TiNbCu4Al2 (P4/mmm)

This crystal was modelled from TiTaRu4Al2 (P4/mmm; itself made from TaRu2Al by substitution) by replacing Ta by Nb, then replacing Ru by Cu.

How was it computed?
PBE: plane-wave DFT (GPAW), gave the structure
PET-OMat-S: machine-learned potential, relaxed for itself
AM05: plane-wave DFT (VASP), relaxed for itself

Computing times, on virtual CPUs of a shared server
Method | k-points | One run
PBE (GPAW) | 9×9×6 | 2 min on 8 CPUs
AM05 (VASP) | 9×9×6 | not given
revTPSS (VASP) | 9×9×6 | not given
PET-OMat-S | n/a | under 1 s on 1 CPU
One run is the wall time to compute the 8-atom cell from scratch, at fixed geometry with those k-points, plus any analysis of its bands, orbitals and charges, which differs between methods.

The density of states is a broadened average over interpolated bands, and can be 20% or more from the value at the Fermi level itself.

Where are the atoms?
The crystal is tetragonal (P4/mmm). Its primitive cell in POSCAR format:
TiNbCu4Al2
1.0
4.2732 0 0
0 4.2732 0
0 0 6.1395
Al Ti Cu Nb
2 1 4 1
Direct
0 0 0.5
0.5 0.5 0
0.5 0.5 0.5
0 0.5 0.2596
0 0.5 0.7404
0.5 0 0.7404
0.5 0 0.2596
0 0 0

What does the calculation predict?
Method | Formation energy (eV/atom) | Volume per atom (Å³) | Bulk modulus (GPa) | Density of states at E_F (states/eV per atom)
PBE | −0.196 | 14.01 | n/a | 0.51
PET-OMat-S | −0.203 | 13.91 | 141 | n/a
AM05 | n/a | 13.49 | n/a | 0.49

It has no band gap in PBE, and the states at the Fermi level are mainly Nb d, Ti d and Cu d.

What is known of its stability?
At 0 K, PET-OMat-S finds no imaginary vibration in a supercell of 64 atoms.